Relaxed structures: TiFeO3

The atoms and the lattice relaxed at zero pressure.

TiFeO3 (R-3), spin-polarized, relaxed in PBE+U (VASP):
{"group": "R-3", "cell": {"a": 5.172, "c": 14.101}, "sites": [["Fe", "6c", 0, 0, 0.144], ["O", "18f", 0.0124, 0.3726, 0.921], ["Ti", "6c", 0, 0, 0.3537]]}
